Relaxed structures: LiNbO3

In LiNbO3, every Nb atom was replaced by Ta or Bi. Each began in the structure of LiNbO3, and the atoms and the lattice relaxed within its symmetry.

LiNbO3 (R3c), relaxed in r2SCAN (VASP):
{"group": "R3c", "cell": {"a": 5.166, "c": 14.004}, "sites": [["Li", "6a", 0, 0, 0.294], ["Nb", "6a", 0, 0, 0.0114], ["O", "18b", 0.0424, 0.3451, 0.5744]]}

LiBiO3 (R3c), relaxed in r2SCAN (VASP):
{"group": "R3c", "cell": {"a": 5.325, "c": 14.272}, "sites": [["Bi", "6a", 0, 0, 0.4919], ["Li", "6a", 0, 0, 0.2033], ["O", "18b", 0.0304, 0.3613, 0.7582]]}

LiBiO3 (R3c), held on the lattice of LiNbO3, relaxed in PBEsol (VASP):
{"group": "R3c", "cell": {"a": 5.133, "c": 13.814}, "sites": [["Bi", "6a", 0, 0, 0.4889], ["Li", "6a", 0, 0, 0.1988], ["O", "18b", 0.0399, 0.3523, 0.7608]]}
